Relaxed structures: Fe2PtNi5

The amount of Ru in Fe2PtNi5 was varied, by putting it in place of one Fe atom (next to 6 Fe and 6 Ni) in cells of 32 and 16 atoms. In each cell the atoms and the lattice relaxed.

Fe2PtNi5 (R3m), spin-polarized, relaxed in PBEsol:
{"group": "R3m", "cell": {"a": 2.547, "c": 48.808}, "sites": [["Fe", "3a", 0, 0, 0.5011], ["Fe", "3a", 0, 0, 0.9964], ["Ni", "3a", 0, 0, 0.1273], ["Ni", "3a", 0, 0, 0.2488], ["Ni", "3a", 0, 0, 0.6228], ["Ni", "3a", 0, 0, 0.7536], ["Ni", "3a", 0, 0, 0.8749], ["Pt", "3a", 0, 0, 0.375]]}

Ru substituting for Fe (next to 6 Fe and 6 Ni) in Fe2PtNi5 (R3m), 12.5% Ru, spin-polarized, relaxed in r2SCAN:
{"group": "R3m", "cell": {"a": 5.145, "c": 49.411}, "sites": [["Fe", "3a", 0, 0, 0.9965], ["Fe", "9b", 0.0002, 0.5001, 0.5011], ["Fe", "9b", 0.0002, 0.5001, 0.9965], ["Ni", "3a", 0, 0, 0.127], ["Ni", "3a", 0, 0, 0.2493], ["Ni", "3a", 0, 0, 0.6227], ["Ni", "3a", 0, 0, 0.7531], ["Ni", "3a", 0, 0, 0.8753], ["Ni", "9b", 0.0002, 0.5001, 0.7534], ["Ni", "9b", 0.0037, 0.5018, 0.8759], ["Ni", "9b", 0.1668, 0.3336, 0.5824], ["Ni", "9b", 0.1669, 0.3337, 0.956], ["Ni", "9b", 0.1692, 0.3384, 0.4596], ["Pt", "3a", 0, 0, 0.3749], ["Pt", "9b", 0.1667, 0.3334, 0.7083], ["Ru", "3a", 0, 0, 0.5011]]}

Ru substituting for Fe (next to 6 Fe and 6 Ni) in Fe2PtNi5 (R3m), 12.5% Ru, spin-polarized, relaxed in PBEsol:
{"group": "R3m", "cell": {"a": 5.105, "c": 48.925}, "sites": [["Fe", "3a", 0, 0, 0.5035], ["Fe", "9b", 0, 0.5, 0.9989], ["Fe", "9b", 0.1667, 0.3333, 0.8368], ["Ni", "3a", 0, 0, 0.2507], ["Ni", "3a", 0, 0, 0.3729], ["Ni", "3a", 0, 0, 0.6249], ["Ni", "3a", 0, 0, 0.7469], ["Ni", "3a", 0, 0, 0.8771], ["Ni", "9b", 0.0003, 0.5001, 0.2509], ["Ni", "9b", 0.0036, 0.5018, 0.3734], ["Ni", "9b", 0.1668, 0.3336, 0.08], ["Ni", "9b", 0.1669, 0.3338, 0.2104], ["Ni", "9b", 0.1683, 0.3367, 0.9578], ["Pt", "3a", 0, 0, 0.1251], ["Pt", "9b", 0, 0.5, 0.1251], ["Ru", "3a", 0, 0, 0.9989]]}

Ru substituting for Fe (next to 6 Fe and 6 Ni) in Fe2PtNi5 (R3m), 25% Ru, spin-polarized, relaxed in r2SCAN:
16
Lattice="-1.289 2.2327 0 1.289 2.2327 0 1.289 0.7442 -32.9309" pbc="T T T"
Pt 1.289 2.233 -30.915
Ni 1.289 3.721 -28.688
Ni 0 2.977 -26.731
Ru 1.289 2.233 -24.642
Ni 1.289 3.721 -22.552
Ni 0 2.977 -20.584
Ni 1.289 2.233 -18.597
Fe 1.289 3.721 -16.599
Pt 0 2.977 -14.37
Ni 1.289 2.233 -12.148
Ni 0 1.488 -10.178
Fe 0 2.977 -8.177
Ni 1.289 2.233 -6.18
Ni 0 1.488 -4.196
Ni 0 2.977 -2.213
Fe 1.289 2.233 -0.213

Ru substituting for Fe (next to 6 Fe and 6 Ni) in Fe2PtNi5 (R3m), 25% Ru, spin-polarized, relaxed in PBEsol:
16
Lattice="-1.2817 2.2199 0 1.2817 2.2199 0 1.2817 0.74 -32.5536" pbc="T T T"
Pt 1.282 2.22 -30.568
Ni 1.282 3.7 -28.369
Ni 0 2.96 -26.417
Ru 1.282 2.22 -24.361
Ni 1.282 3.7 -22.305
Ni 0 2.96 -20.344
Ni 1.282 2.22 -18.368
Fe 1.282 3.7 -16.407
Pt 0 2.96 -14.213
Ni 1.282 2.22 -12.015
Ni 0 1.48 -10.051
Fe 0 2.96 -8.085
Ni 1.282 2.22 -6.121
Ni 0 1.48 -4.147
Ni 0 2.96 -2.172
Fe 1.282 2.22 -0.209
